Relaxed structures: Cd2Sn2AsP3

The amount of Se in Cd2Sn2AsP3 was varied, by putting it in place of one P atom (site 1 of 2) in cells of 32 and 16 atoms. In each cell the atoms and the lattice relaxed.

Se substituting for P (site 1 of 2) in Cd2Sn2AsP3 (C2), 8.33% Se, relaxed in r2SCAN:
32
Lattice="6.0128 -6.0044 -0.0653 6.0115 6.0034 -0.0299 -0.093 -5.9695 11.7836" pbc="T T T"
P 4.473 -4.528 1.44
As 1.575 -1.503 1.443
As 7.556 -1.514 1.381
P 4.606 1.537 1.354
Sn 3.176 0.037 2.821
Cd 5.903 -2.948 2.865
Sn 9.015 0.034 2.893
Cd 6.008 3.003 2.954
P 10.491 -1.454 4.321
Se 7.481 -4.605 4.38
P 4.511 -1.448 4.399
P 7.502 1.446 4.372
Cd 2.869 -2.877 5.806
Sn 6.006 0.01 5.837
Cd 8.975 -2.825 5.862
Sn 5.818 -6.007 5.952
P 7.358 -7.496 7.303
As 10.463 -4.511 7.265
P 7.385 -1.483 7.345
As 4.321 -4.44 7.413
Sn 5.959 -8.992 8.801
Cd 8.902 -6.056 8.775
Sn 5.942 -2.961 8.824
Cd 2.845 -6.052 8.933
P 7.479 -4.434 10.196
P 4.449 -7.566 10.271
P 1.419 -4.432 10.346
P 4.448 -1.514 10.286
Cd 5.942 -5.938 11.612
Cd 5.889 -11.937 11.704
Sn 2.981 -2.994 11.736
Sn 8.967 -3.019 11.694

Se substituting for P (site 1 of 2) in Cd2Sn2AsP3 (C2), 8.33% Se, relaxed in PBE:
32
Lattice="6.0606 -6.0806 -0.0454 6.06 6.0801 0.0077 -0.0368 -6.0284 11.8878" pbc="T T T"
As 7.597 -1.508 1.431
P 4.585 1.548 1.436
P 4.524 -4.571 1.456
As 1.528 -1.529 1.451
Cd 5.933 -2.974 2.904
Sn 3.166 -0.018 2.875
Sn 9.104 0.041 2.96
Cd 6.046 2.997 3.017
Se 7.585 -4.613 4.441
P 10.616 -1.466 4.391
P 4.557 -1.459 4.476
P 7.588 1.486 4.452
Cd 2.934 -2.944 5.877
Sn 6.083 0.021 5.928
Sn 5.947 -6.123 6.005
Cd 9.112 -2.834 5.974
P 7.514 -7.584 7.402
As 10.576 -4.55 7.401
P 7.507 -1.474 7.445
As 4.456 -4.498 7.459
Sn 6.058 -9.08 8.903
Cd 9.01 -6.118 8.931
Sn 6.055 -2.982 8.934
Cd 2.938 -6.108 8.992
P 4.534 -7.62 10.379
P 1.497 -4.479 10.419
P 7.575 -4.482 10.354
P 4.535 -1.518 10.409
Cd 6 -5.98 11.773
Cd 12.039 -5.974 11.803
Sn 9.09 -3.032 11.844
Sn 3.037 -3.014 11.863

Se substituting for P (site 1 of 2) in Cd2Sn2AsP3 (C2), 16.7% Se, relaxed in r2SCAN:
16
Lattice="-2.9695 3.0057 -5.9259 3.0567 -3.0176 -5.9765 -6.0586 -6.0558 0.0379" pbc="T T T"
Cd 0.051 -3.084 -8.87
Sn -2.939 -0.008 -8.885
P -1.445 -1.5 -7.461
Se -4.488 -4.624 -7.396
Cd 2.992 -2.951 -6.039
Cd -2.923 -2.888 -5.907
Sn -0.045 -0.084 -5.877
Sn -5.943 -0.04 -5.945
As -1.462 -4.568 -4.469
P 1.487 -1.546 -4.461
P -4.496 -1.497 -4.445
As -1.51 1.534 -4.421
Cd -3.145 -6.004 -3.009
Sn -5.888 -3.062 -3.001
P -1.476 -1.581 -1.475
P -4.512 -4.515 -1.426

Se substituting for P (site 1 of 2) in Cd2Sn2AsP3 (C2), 16.7% Se, relaxed in PBE:
16
Lattice="-3.0056 3.0382 -5.991 3.0734 -3.0503 -6.0319 -6.1093 -6.119 0.028" pbc="T T T"
Cd 0.033 -3.128 -8.958
Sn -2.976 -0.004 -8.979
Se -4.532 -4.664 -7.481
P -1.465 -1.518 -7.542
Cd 3.008 -2.984 -6.099
Cd -2.957 -2.905 -5.969
Sn -6.006 -0.037 -6.013
Sn -0.044 -0.093 -5.94
As -1.493 -4.608 -4.515
P 1.508 -1.563 -4.503
P -4.544 -1.511 -4.493
As -1.541 1.542 -4.475
Cd -3.181 -6.068 -3.042
Sn -5.946 -3.104 -3.044
P -1.491 -1.587 -1.491
P -4.554 -4.565 -1.447
